Crystal record: ZrHf3Si4 (Pm)

ZrHf3Si4 was derived from ZrTi3Si4 (Pm; itself made from TiSi by substitution) by replacing Ti by Hf.

How was it computed?
VASP relaxed the cell in PBE, with PBE PAW potentials (Si, Zr_sv, Hf_pv), a 500 eV cutoff, Gaussian smearing of 0.1 eV. A copy was also relaxed with the machine-learned potential PET-MAD-S 1.6.

Computing times, on virtual CPUs of a shared server
Method | k-points | One run
PBE (VASP) | 7×10×5 | 2.5 min on 4 CPUs
r2SCAN+rVV10 (VASP) | 7×10×5 | 3.9 min on 12 CPUs
PET-MAD-S 1.6 | n/a | under 1 s on 1 CPU
One run is the wall time to compute the 8-atom cell from scratch, at fixed geometry with those k-points, plus any analysis of its bands, orbitals and charges, which differs between methods.

The density of states is a broadened average over interpolated bands, and can be 20% or more from the value at the Fermi level itself.

What does the calculation predict?
Method | Formation energy (eV/atom) | Volume per atom (Å³) | Bulk modulus (GPa) | Density of states at E_F (states/eV per atom)
PBE | −0.848 | 17.30 | n/a | 0.23
PET-MAD-S 1.6 | −0.891 | 17.12 | 137 | n/a

It has no band gap in PBE, and the states at the Fermi level are mainly Hf d and Zr d.

What is known of its stability?
At 0 K, PET-MAD-S 1.6 finds no imaginary vibration in a supercell of 32 atoms.

Where are the atoms?
The crystal is monoclinic (Pm). Its primitive cell in POSCAR format:
ZrHf3Si4
1.0
0 -0.0324 5.2644
-3.7933 0 0
0 -6.9297 -0.032
Si Hf Zr
4 3 1
Direct
0.8611 0.5 0.5442
0.1396 0 0.4576
0.3597 0 0.9564
0.6396 0.5 0.0417
0.3737 0.5 0.6764
0.8743 0 0.8244
0.1257 0.5 0.1752
0.6262 0 0.324